Magnetic moments of RbK2Ni2F7 (I4/mmm)

The starting structure is that of RbK2Mn2F7 (I4/mmm), with Mn replaced by Ni.

Method
VASP relaxed the atoms and the lattice in PBE+U, with PBE PAW potentials (F, K_sv, Ni_pv, Rb_sv), a 520 eV cutoff, Gaussian smearing of 0.05 eV, U = 6.2 eV on Ni d and 4×4×4 k-points along the computed cell's own vectors. r2SCAN was run once at that geometry, with no U, from the same starting spins. The spins are collinear and spin–orbit coupling is left out, so no moment has an orbital part. An atom's moment is the part within a sphere round it, so the atoms' moments needn't add up to the cell's. In a test, such moments on V to Ni lay typically 0.2 to 0.4 μB from measured ordered moments. In a test, a search of spin orders like the one below ended with antiparallel spins for three in four known antiferromagnets, and with parallel ones for seven in eight ferromagnets.

Computing times, on virtual CPUs of a shared Intel Xeon server
Method | k-points | Work | Runs | Total CPU time
PBE+U (VASP) | 4×4×4 | 1 cell of 24 atoms, relaxed | 8 | 8.5 h
r2SCAN (VASP) | 4×4×4 | 1 cell of 24 atoms, fixed geometry | 1 | 2.7 h
A total includes any relaxation, mostly from another method's geometry, and further runs for band edges, spin states, other properties or references, whose cells and meshes can differ.

The PBE+U formation energy is against the pure elements, each relaxed by the same method but with no U on Ni. It includes the fitted corrections of Wang et al. (2021) that the Materials Project uses: −0.462 eV for each F and −2.541 eV for each Ni. In a test on known compounds, such values lay typically 0.05 eV per atom from measured enthalpies, and over 0.18 in one case of ten. It doesn't show whether the crystal is stable against other compounds.

Structure
The crystal is tetragonal (I4/mmm). Its 24-atom cell in POSCAR format:
RbK2Ni2F7
1.0
4.0965 4.0965 0
-4.0965 4.0965 0
-2.0482 2.0482 10.7288
F K Ni Rb
14 4 4 2
Direct
0.75 0.8475 0.805
0.25 0.8475 0.805
0.5 0.309 0.382
0.5 0.691 0.618
0 0 0
0.75 0.1525 0.195
0.25 0.1525 0.195
0.25 0.3475 0.805
0.75 0.3475 0.805
0 0.809 0.382
0 0.191 0.618
0.5 0.5 0
0.25 0.6525 0.195
0.75 0.6525 0.195
0.5 0.1859 0.6282
0.5 0.8141 0.3718
0 0.6859 0.6282
0 0.3141 0.3718
0.5 0.5972 0.8056
0.5 0.4028 0.1944
0 0.0972 0.8056
0 0.9028 0.1944
0.5 0 0
0 0.5 0

Spin moments in μB, in the same order of atoms:
PBE+U: 0.00 0.00 −0.03 0.03 0.00 0.00 0.00 0.00 0.00 0.03 −0.03 0.00 0.00 0.00 0.00 0.00 0.00 0.00 1.83 −1.83 −1.83 1.83 0.00 0.00
r2SCAN: 0.00 0.00 −0.04 0.04 0.00 0.00 0.00 0.00 0.00 0.04 −0.04 0.00 0.00 0.00 0.00 0.00 0.00 0.00 1.73 −1.73 −1.73 1.73 0.00 0.00

Results
Property | Method and value
Net spin moment of the 24-atom cell | PBE+U gives 0.00 μB, r2SCAN gives 0.00 μB
Formation energy | PBE+U gives −2.715 eV/atom
Volume | PBE+U gives 15.00 Å³ per atom

In PBE+U the state given has antiparallel spins that cancel, and a gap at the computed k-points. Its spins started with sizes of 3 μB on Ni. The cell was doubled to hold this order. The crystal was first relaxed from a start with parallel spins, and two other patterns of signs were then tried at that geometry. The lower lay 34 meV per atom of Ni below the first state, so it was relaxed in its turn and is the one given. The first had parallel spins, with a net moment of 8.00 μB for this cell. An order that wasn't tried may lie lower. The relaxation kept the symmetry of the atoms and their starting spins. Any distortions of under 0.02 Å were then averaged out.